TaNbTe4 (P-6m2)

The starting structure is that of TaSe2 (P6_3/mmc), with Se replaced by Te and half of the Ta replaced by Nb in one ordered arrangement.

Method
VASP relaxed the cell in rev-vdW-DF2, with PBE PAW potentials (Nb_sv, Te, Ta_pv), a 450 eV cutoff, Gaussian smearing of 0.1 eV.

Computing times, on virtual CPUs of a shared server
Method | k-points | One run
rev-vdW-DF2 (VASP) | 11×11×3 | 2.9 min on 1 CPU
r2SCAN (VASP) | 11×11×3 | 10 min on 1 CPU
One run is the wall time to compute the 6-atom cell from scratch, at fixed geometry with those k-points, plus any analysis of its bands, orbitals and charges, which differs between methods.

The density of states is a broadened average over interpolated bands, and can be 20% or more from the value at the Fermi level itself. The k-mesh alone can make changes of about 3% in the density of states, so its trend here is hardly resolved.

Structure
The crystal is hexagonal (P-6m2). Its primitive cell in JSON:
{"lattice_angstrom": [[-1.8312, 3.1718, 0.0], [-1.8312, -3.1718, 0.0], [0.0, 0.0, 13.8827]], "species": ["Nb", "Te", "Te", "Te", "Te", "Ta"], "fractional": [[0.3333, 0.6667, 0.5], [0.0, 0.0, 0.6328], [0.3333, 0.6667, 0.8674], [0.3333, 0.6667, 0.1326], [0.0, 0.0, 0.3672], [0.0, 0.0, 0.0]]}

Properties
Property | rev-vdW-DF2
Formation energy (eV/atom) | −0.369
Volume per atom (Å³) | 26.88
Density of states at E_F (states/eV per atom) | 0.98

It has no band gap in rev-vdW-DF2, and the states at the Fermi level are mainly Nb d, Ta d and Te p.